Relaxed structures: Ni7Sn

In Ni7Sn, every Sn atom was replaced by Sb or Pb. Each began in the structure of Ni7Sn, and the atoms and the lattice relaxed within its symmetry.

Ni7Sn (P-6m2), spin-polarized, relaxed in GAM (VASP) (doubtful):
{"group": "P-6m2", "cell": {"a": 5.161, "c": 4.194}, "sites": [["Ni", "1e", "2/3", "1/3", 0], ["Ni", "3j", 0.1733, 0.3465, 0], ["Ni", "3k", 0.5008, 0.0017, 0.5], ["Sn", "1b", 0, 0, 0.5]]}

Ni7Pb (P-6m2), spin-polarized, relaxed in GAM (VASP) (doubtful):
{"group": "P-6m2", "cell": {"a": 5.247, "c": 4.242}, "sites": [["Ni", "1e", "2/3", "1/3", 0], ["Ni", "3j", 0.1768, 0.3536, 0], ["Ni", "3k", 0.5007, 0.0013, 0.5], ["Pb", "1b", 0, 0, 0.5]]}
